Relaxed structures: InGa4Te7

One point defect at a time was put into InGa4Te7: Ga vacancy (site 1 of 2); Te vacancy (site 3 of 4); Ga-on-Te antisite (site 4 of 4). The perfect cell has 24 atoms. Its lattice was held, and the atoms relaxed.

InGa4Te7 (Pmn21), relaxed in PBEsol:
{"group": "Pmn2_1", "cell": {"a": 16.902, "b": 6.879, "c": 6.737}, "sites": [["Ga", "4b", 0.123, 0.6439, 0.1756], ["Ga", "4b", 0.2483, 0.8431, 0.68], ["In", "2a", 0, 0.0627, 0.9896], ["Te", "2a", 0, 0.8137, 0.3473], ["Te", "4b", 0.1117, 0.707, 0.7941], ["Te", "4b", 0.1156, 0.2852, 0.2983], ["Te", "4b", 0.2392, 0.2122, 0.7887]]}

A neutral Ga vacancy (site 1 of 2) in InGa4Te7 (Pmn21), 24-atom cell, relaxed in r2SCAN:
23
Lattice="0 0 -6.894 0 -7.0225 0 -17.2975 0 0" pbc="T T T"
Te -15.02 -5.197 -6.184
Te -1.754 -5.271 -5.997
Te -6.517 -4.924 -5.735
Te -4.278 -1.399 -5.673
Te -8.811 -1.328 -5.458
Te -13.171 -1.547 -5.087
Ga -4.194 -5.859 -5.007
Ga -6.536 -2.518 -4.776
Te -10.797 -5.121 -4.575
Ga -13.239 -6.013 -4.35
Ga -10.867 -2.517 -4.243
In -8.635 -6.963 -2.787
Te -17.253 -5.272 -2.805
Te -4.43 -5.488 -2.352
Te -2.015 -1.908 -2.238
Te -6.495 -2.19 -2.148
Te -15.252 -2.103 -1.656
Te -10.72 -2.012 -1.669
Ga -2.094 -4.467 -1.582
Te -13.123 -5.432 -1.427
Ga -4.303 -0.978 -1.427
Ga -13.032 -1.031 -0.872
In -17.16 -0.21 -0.856

A neutral Ga vacancy (site 1 of 2) in InGa4Te7 (Pmn21), 24-atom cell, relaxed in PBEsol:
23
Lattice="0 0 -6.7373 0 -6.8795 0 -16.9024 0 0" pbc="T T T"
Te -14.79 -5.059 -5.948
Te -1.691 -5.122 -5.854
Te -6.464 -4.931 -5.639
Te -4.099 -1.481 -5.516
Te -8.623 -1.28 -5.434
Ga -4.113 -5.79 -4.9
Te -12.987 -1.557 -4.911
Ga -6.408 -2.518 -4.683
Te -10.582 -5.065 -4.5
Ga -13.033 -5.904 -4.093
Ga -10.637 -2.467 -4.148
In -8.323 -6.698 -2.846
Te -16.79 -5.161 -2.845
Te -4.412 -5.334 -2.277
Te -1.893 -1.798 -2.28
Te -6.382 -2.2 -2.059
Ga -2.037 -4.336 -1.608
Te -14.878 -2.131 -1.642
Te -10.374 -1.915 -1.604
Ga -4.185 -0.97 -1.403
Te -12.833 -5.252 -1.336
Ga -12.698 -1.002 -0.814
In -16.674 -0.153 -0.77

A neutral Te vacancy (site 3 of 4) in InGa4Te7 (Pmn21), 24-atom cell, spin-polarized, relaxed in r2SCAN:
23
Lattice="0 0 -6.894 0 -7.0225 0 -17.2975 0 0" pbc="T T T"
In -0.062 -6.876 -6.623
Te -8.786 -1.477 -5.705
Te -15.155 -4.992 -5.555
Te -10.789 -5.148 -5.506
Te -6.549 -4.849 -5.489
Te -1.985 -4.762 -5.532
Te -13.174 -1.737 -5.46
Te -4.27 -1.31 -5.505
Ga -13.026 -6.245 -4.654
Ga -4.256 -5.806 -4.694
Ga -6.561 -2.37 -4.606
Ga -10.882 -2.713 -4.533
In -8.614 -6.34 -3.716
Te -17.079 -5.294 -2.229
Te -4.293 -5.353 -2.053
Te -6.671 -1.705 -2.085
Te -13.144 -6.432 -2.013
Te -10.751 -2.472 -1.98
Te -1.929 -1.735 -1.938
Ga -13.276 -2.176 -1.308
Ga -4.307 -0.899 -1.284
Ga -14.712 -4.357 -1.24
Ga -2.001 -4.244 -1.241

A neutral Te vacancy (site 3 of 4) in InGa4Te7 (Pmn21), 24-atom cell, spin-polarized, relaxed in PBEsol (doubtful):
23
Lattice="0 0 -6.7373 0 -6.8795 0 -16.9024 0 0" pbc="T T T"
In -0.074 -6.744 -6.393
Te -8.549 -1.378 -5.718
Te -10.492 -5.044 -5.513
Te -14.811 -4.733 -5.403
Te -6.536 -4.873 -5.312
Te -1.965 -4.582 -5.334
Te -12.947 -1.703 -5.344
Te -4.072 -1.373 -5.312
Ga -12.709 -6.057 -4.611
Ga -4.209 -5.714 -4.555
Ga -10.59 -2.635 -4.538
Ga -6.416 -2.38 -4.524
In -8.61 -6.414 -3.406
Te -16.683 -5.262 -2.258
Te -12.701 -6.228 -1.961
Te -10.379 -2.319 -1.97
Te -6.539 -1.813 -1.967
Te -4.29 -5.202 -1.933
Te -1.809 -1.655 -1.916
Ga -14.386 -4.246 -1.268
Ga -12.965 -2.061 -1.349
Ga -1.952 -4.166 -1.215
Ga -4.197 -0.888 -1.218

A neutral Ga-on-Te antisite (site 4 of 4) in InGa4Te7 (Pmn21), 24-atom cell, relaxed in r2SCAN:
24
Lattice="0 0 -6.894 0 -7.0225 0 -17.2975 0 0" pbc="T T T"
Te -8.679 -1.659 -5.831
Ga -13.05 -1.467 -5.656
Te -14.782 -3.748 -5.475
Te -1.98 -5.139 -5.365
Te -4.263 -1.582 -5.42
Te -10.757 -5.117 -5.32
Te -6.691 -5.17 -5.2
Ga -13.28 -6.031 -4.689
Ga -11.019 -2.526 -4.7
Ga -4.286 -6.057 -4.575
Ga -6.559 -2.616 -4.554
In -8.92 -6.767 -3.773
Te -15.081 -1.95 -2.376
Te -10.563 -1.709 -2.189
Te -17.172 -5.573 -2.123
Te -6.737 -1.896 -2.063
Te -12.915 -5.442 -2.035
Te -2.114 -2.201 -2.03
Te -4.35 -5.667 -1.909
Ga -4.372 -1.189 -1.18
Ga -12.954 -0.93 -1.173
Ga -15.087 -4.264 -1.149
Ga -2.076 -4.635 -1.02
In -17.18 -0.936 -0.311

A neutral Ga-on-Te antisite (site 4 of 4) in InGa4Te7 (Pmn21), 24-atom cell, relaxed in PBEsol:
24
Lattice="0 0 -6.7373 0 -6.8795 0 -16.9024 0 0" pbc="T T T"
Te -8.534 -1.634 -5.777
Ga -12.907 -1.432 -5.39
Te -1.799 -5.101 -5.29
Te -14.63 -3.618 -5.293
Te -4.07 -1.631 -5.291
Te -10.51 -5.084 -5.21
Te -6.543 -5.141 -5.194
Ga -10.834 -2.523 -4.57
Ga -4.141 -5.958 -4.505
Ga -13.052 -5.853 -4.524
Ga -6.415 -2.609 -4.522
In -8.648 -6.72 -3.594
Te -14.707 -1.831 -2.369
Te -16.747 -5.502 -2.207
Te -1.992 -2.07 -2.068
Te -10.317 -1.779 -2.052
Te -6.62 -1.861 -2.026
Te -4.318 -5.465 -1.876
Te -12.519 -5.249 -1.917
Ga -4.246 -1.129 -1.172
Ga -1.991 -4.5 -1.083
Ga -14.762 -4.141 -1.14
Ga -12.641 -0.875 -1.06
In -16.788 -0.846 -0.163
